Computed properties of In4AlN4As (I-4m2)

This crystal was derived from In4AlP4As (I-4m2; itself made from InP by substitution) by replacing P by N.

VASP relaxed the cell in r2SCAN, with PBE PAW potentials (N, Al, As, In_d), a 520 eV cutoff, Gaussian smearing of 0.1 eV. A copy was also relaxed with PBEsol (VASP) and the machine-learned potential MACE-MPA-0.

Computing times, on virtual CPUs of a shared Intel Xeon server
Method | k-points | One run
r2SCAN (VASP) | 8×8×8 | 2.1 min on 4 CPUs
PBEsol (VASP) | 8×8×8 | 2.1 min on 2 CPUs
TPSS (VASP) | 8×8×8 | 23 min on 2 CPUs
HSE06 (VASP) | 8×8×8 | 82 min on 16 CPUs
MACE-MPA-0 | n/a | under 1 s on 1 CPU
One run is the wall time to compute the 10-atom cell from scratch, at fixed geometry with those k-points, plus any analysis of its bands, orbitals and charges, which differs between methods. HSE06 (VASP) takes its exact exchange from every second k-point along each axis.

The density of states is a broadened average over interpolated bands, and can be 20% or more from the value at the Fermi level itself.

The crystal is tetragonal (I-4m2). Its primitive cell in extended XYZ format, in Å:
10
Lattice="0 -3.5832 0 -3.5832 0 0 1.7916 -1.7916 -12.7964" pbc="T T T"
Al 0 0 0
N -1.792 -3.583 -9.474
N -1.792 -3.583 -3.322
N 0 -1.792 -0.831
N 0 -1.792 -11.966
As 0 -1.792 -6.398
In 0 -3.583 -10.726
In -1.792 -1.792 -8.239
In 0 -3.583 -4.558
In -1.792 -1.792 -2.07

Property | r2SCAN | PBEsol | MACE-MPA-0
Formation energy (eV/atom) | −0.286 | −0.184 | −0.167
Volume per atom (Å³) | 16.43 | 16.33 | 16.76
Bulk modulus (GPa) | n/a | n/a | 101
Density of states at E_F (states/eV per atom) | 0.12 | 0.16 | n/a

It has no band gap in r2SCAN. It has none in HSE06 either.

At 0 K, MACE-MPA-0 finds no imaginary vibration in a supercell of 40 atoms.